TaVCrC (P-3m1)

The starting structure is that of TiVAlC (P-3m1), with Al replaced by Cr and Ti replaced by Ta.

Method
VASP relaxed the cell in LDA, with PBE PAW potentials (C, V_sv, Cr_pv, Ta_pv), a 520 eV cutoff, Gaussian smearing of 0.1 eV. That geometry also served for LAK (VASP). A copy was also relaxed with the machine-learned potential PET-OMat-S.

Computing times, on virtual CPUs of a shared server
Method | k-points | One run
LDA (VASP) | 14×14×3 | 2.6 min on 1 CPU
LAK (VASP) | 14×14×3 | 4.9 min on 2 CPUs
PET-OMat-S | n/a | under 1 s on 1 CPU
One run is the wall time to compute the 8-atom cell from scratch, at fixed geometry with those k-points, plus any analysis of its bands, orbitals and charges, which differs between methods.

A machine-learned potential finds that this structure, once disturbed, distorts and gains at least 52 meV per atom. The density of states is a broadened average over interpolated bands, and can be 20% or more from the value at the Fermi level itself. The properties listed below are for a state with no moment on Cr. The formation energy's elemental references include diamond-cubic C.

Properties
Formation energy (eV/atom): LDA gives −0.091, PET-OMat-S gives −0.130
Volume per atom (Å³): LDA gives 11.76, PET-OMat-S gives 12.68
Density of states at E_F (states/eV per atom): LDA gives 0.74, LAK gives 0.55

It has no band gap in LDA, and the states at the Fermi level are mainly Cr d and V d.

Stability
At 0 K, PET-OMat-S finds it unstable against strain.

Structure
The crystal is trigonal (P-3m1). Its primitive cell in fractional coordinates:
a, b, c = 2.94, 2.94, 12.567 Å; α, β, γ = 90°, 90°, 120°
C 0 0 0.5
C 0 0 0
V 0.3333 0.6667 0.9089
V 0.6667 0.3333 0.0911
Cr 0.6667 0.3333 0.7668
Cr 0.3333 0.6667 0.2332
Ta 0.6667 0.3333 0.3944
Ta 0.3333 0.6667 0.6056